Relaxed structures: BN

A uniaxial stress strained BN along [0001]. Positive strain is tensile. The atoms and the rest of the lattice relaxed, so that the only stress is the imposed one.

BN (P63mc), +3% uniaxial strain along [0001], relaxed in PBEsol (VASP):
{"group": "P6_3mc", "cell": {"a": 2.539, "c": 4.331}, "sites": [["B", "2b", "1/3", "2/3", 0.5], ["N", "2b", "1/3", "2/3", 0.125]]}

BN (P63mc), +3% uniaxial strain along [0001], other dimensions held, relaxed in PBEsol (VASP):
{"group": "P6_3mc", "cell": {"a": 2.542, "c": 4.331}, "sites": [["B", "2b", "1/3", "2/3", 0.5], ["N", "2b", "1/3", "2/3", 0.125]]}
